Magnetic moments of NaCoMo2O8 (P-1)

The starting structure is that of KFeMo2O8 (P-3m1), with Fe replaced by Co, and K replaced by Na.

Method
VASP relaxed the atoms and the lattice in PBE+U, with PBE PAW potentials (O, Na_pv, Co, Mo_pv), a 520 eV cutoff, Gaussian smearing of 0.05 eV, U = 3.32 eV on Co d, U = 4.38 eV on Mo d and 5×5×2 k-points along the computed cell's own vectors. r2SCAN was run once at that geometry, with no U, from the same starting spins. The spins are collinear and spin–orbit coupling is left out, so no moment has an orbital part. An atom's moment is the part within a sphere round it, so the atoms' moments needn't add up to the cell's. In a test, such moments on V to Ni lay typically 0.2 to 0.4 μB from measured ordered moments. In a test, a search of spin orders like the one below ended with antiparallel spins for three in four known antiferromagnets, and with parallel ones for seven in eight ferromagnets.

Computing times, on virtual CPUs of a shared server
Method | k-points | Work | Runs | Total CPU time
PBE+U (VASP) | 5×5×2 | 1 cell of 24 atoms, relaxed | 50 | 54 h
r2SCAN (VASP) | 5×5×2 | 1 cell of 24 atoms, fixed geometry | 1 | 9.4 h
A total includes any relaxation, mostly from another method's geometry, and further runs for band edges, spin states, other properties or references, whose cells and meshes can differ.

The relaxed crystal lies within 0.1 Å of the higher symmetry C2/c. In a test of crystals so near a higher symmetry, about one in twenty had stopped over 1 meV per atom short of its minimum. The PBE+U formation energy is against the pure elements, each relaxed by the same method but with no U on Co or Mo. It includes the fitted corrections of Wang et al. (2021) that the Materials Project uses: −0.687 eV for each O, −1.638 eV for each Co and −3.202 eV for each Mo. In a test on known compounds, such values lay typically 0.05 eV per atom from measured enthalpies, and over 0.18 in one case of ten. It doesn't show whether the crystal is stable against other compounds.

Structure
The crystal is triclinic, P-1 (No. 2), with a = 5.342 Å, b = 5.619 Å, c = 13.990 Å, α = 91.5°, β = 90.0°, γ = 118.3°. These and the sites are of the conventional cell, and the computed one has 24 atoms.

Element | Site | Position | Spin moment in PBE+U (μB) | Spin moment in r2SCAN (μB)
O | 2i | 0.4364, 0.6699, 0.2260 | 0.02 | 0.03
O | 2i | 0.0534, 0.2975, 0.0794 | 0.15 | 0.18
O | 2i | 0.5798, 0.7960, 0.0351 | 0.08 | 0.09
O | 2i | 0.1039, 0.8437, 0.1167 | 0.08 | 0.08
Na | 2i | 0.0651, 0.0026, 0.7493 | 0.00 | 0.00
Co | 1a | 0, 0, 0 | 3.12 | 3.08
Mo | 2i | 0.2942, 0.6519, 0.1140 | 0.06 | 0.04
O | 2i | 0.7632, 0.3249, 0.2737 | −0.02 | −0.03
O | 2i | 0.2399, 0.2950, 0.5812 | −0.15 | −0.18
O | 2i | 0.2611, 0.1603, 0.3843 | −0.08 | −0.08
O | 2i | 0.7833, 0.2048, 0.4653 | −0.08 | −0.09
Co | 1b | 0, 0, 1/2 | −3.12 | −3.08
Mo | 2i | 0.6427, 0.3486, 0.3856 | −0.06 | −0.04

Results
Property | Method and value
Net spin moment of the 24-atom cell | PBE+U gives 0.00 μB, r2SCAN gives 0.00 μB
Formation energy | PBE+U gives −1.916 eV/atom
Volume | PBE+U gives 15.40 Å³ per atom

In PBE+U the state given has antiparallel spins that cancel, and a gap at the computed k-points. Its spins started with sizes of 4 μB on Co. The cell was doubled to hold this order. The crystal was first relaxed from a start with parallel spins, and two other patterns of signs were then tried at that geometry. The lower lay 284 meV per atom of Co below the first state, so it was relaxed in its turn and was taken further. The first had parallel spins, with a net moment of 8.00 μB for this cell. An order that wasn't tried may lie lower. The same was done from low starting moments on Co, which ended 33 meV per atom higher, with no moment on Co. While the symmetry was kept, the lowest of these states had partly filled d levels and no gap. So it was relaxed again with no symmetry, which lets the d orbitals fill otherwise. That lowered it by 52 meV per atom, and gave the structure and values here. The orders weren't compared again. Any distortions of under 0.02 Å were then averaged out. The crystal started in the space group P-3m1 and ended in P-1. That change may belong to this one state at 0 K, and need not be seen in a sample.